Computed properties of WMoO6 (P21)

The starting structure is that of WO3 (P-42_1m), with 1/2 of the W replaced by Mo in one ordered arrangement.

We optimised the atoms and lattice with plane-wave PBEsol in VASP, keeping the symmetry. We then ran the hybrid PBE0@PBE (GPAW) and r2SCAN+rVV10 (VASP) on the result. For comparison we relaxed it with the machine-learned potential SevenNet-0.

Computing times, on virtual CPUs of a shared server
Method | k-points | One run
PBEsol (VASP) | 7×4×4 | not given
r2SCAN+rVV10 (VASP) | 7×4×4 | not given
PBE0@PBE (GPAW) | 4×2×2 | 7.3 min on 4 CPUs
SevenNet-0 | n/a | under 1 s on 1 CPU
One run is the wall time to compute the 16-atom cell from scratch, at fixed geometry with those k-points, plus any analysis of its bands, orbitals and charges, which differs between methods.

Spin-orbit coupling is left out of the properties listed below, though the crystal holds W.

The crystal is monoclinic, P21 (No. 4), with a = 3.900 Å, b = 7.601 Å, c = 7.427 Å, β = 90.0°. Its sites are O 2a (0.489, 0.262, 0.501), 2a (0.511, 0.239, 0.001), 2a (0.003, 0.220, 0.252), 2a (0.003, 0.783, 0.245), 2a (0.005, 0.010, 0.530), 2a (0.990, 0.492, 0.031); Mo 2a (0.068, 0.218, 0.007); W 2a (0.055, 0.776, 0.492). Mo has 6 O at 1.74 to 2.18 Å; W has 6 O at 1.79 to 2.12 Å.

At 0 K, SevenNet-0 finds it unstable, with imaginary vibration in a supercell of 32 atoms (down to 49i cm⁻¹).

Property | Method and value
Band gap (eV) | PBEsol gives 1.22, PBE0@PBE gives 3.53, r2SCAN+rVV10 gives 1.56
Formation energy (eV/atom) | PBEsol gives −2.117
Volume per atom (Å³) | PBEsol gives 13.76, SevenNet-0 gives 14.46
Bulk modulus (GPa) | SevenNet-0 gives 51
Harmonic-mean hole mass (m_e) | r2SCAN+rVV10 gives 1.67

In PBEsol the gap is nearly direct; the valence edge is mainly O p; the conduction edge is mainly Mo d and W d.